Relaxed structures: Tl2TaNbS5O

Hydrostatic pressure was applied to Tl2TaNbS5O. The atoms and the lattice relaxed at each pressure.

Tl2TaNbS5O (Pmmm), unstable to distortion according to a learned potential, relaxed in PBEsol (VASP):
{"group": "Pmmm", "cell": {"a": 4.429, "b": 4.838, "c": 9.696}, "sites": [["Nb", "1a", 0, 0, 0], ["O", "1b", 0.5, 0, 0], ["S", "1d", 0.5, 0, 0.5], ["S", "1e", 0, 0.5, 0], ["S", "1g", 0, 0.5, 0.5], ["S", "2q", 0, 0, 0.2473], ["Ta", "1c", 0, 0, 0.5], ["Tl", "2t", 0.5, 0.5, 0.2307]]}

Tl2TaNbS5O (Pmmm), at 1 GPa, relaxed in PBEsol (VASP):
{"group": "Pmmm", "cell": {"a": 4.416, "b": 4.822, "c": 9.662}, "sites": [["Nb", "1a", 0, 0, 0], ["O", "1b", 0.5, 0, 0], ["S", "1d", 0.5, 0, 0.5], ["S", "1e", 0, 0.5, 0], ["S", "1g", 0, 0.5, 0.5], ["S", "2q", 0, 0, 0.2474], ["Ta", "1c", 0, 0, 0.5], ["Tl", "2t", 0.5, 0.5, 0.2312]]}

Tl2TaNbS5O (Pmmm), at 2 GPa, relaxed in PBEsol (VASP):
{"group": "Pmmm", "cell": {"a": 4.403, "b": 4.805, "c": 9.629}, "sites": [["Nb", "1a", 0, 0, 0], ["O", "1b", 0.5, 0, 0], ["S", "1d", 0.5, 0, 0.5], ["S", "1e", 0, 0.5, 0], ["S", "1g", 0, 0.5, 0.5], ["S", "2q", 0, 0, 0.2474], ["Ta", "1c", 0, 0, 0.5], ["Tl", "2t", 0.5, 0.5, 0.2315]]}

Tl2TaNbS5O (Pmmm), at 3 GPa, relaxed in PBEsol (VASP):
{"group": "Pmmm", "cell": {"a": 4.391, "b": 4.79, "c": 9.599}, "sites": [["Nb", "1a", 0, 0, 0], ["O", "1b", 0.5, 0, 0], ["S", "1d", 0.5, 0, 0.5], ["S", "1e", 0, 0.5, 0], ["S", "1g", 0, 0.5, 0.5], ["S", "2q", 0, 0, 0.2475], ["Ta", "1c", 0, 0, 0.5], ["Tl", "2t", 0.5, 0.5, 0.2318]]}
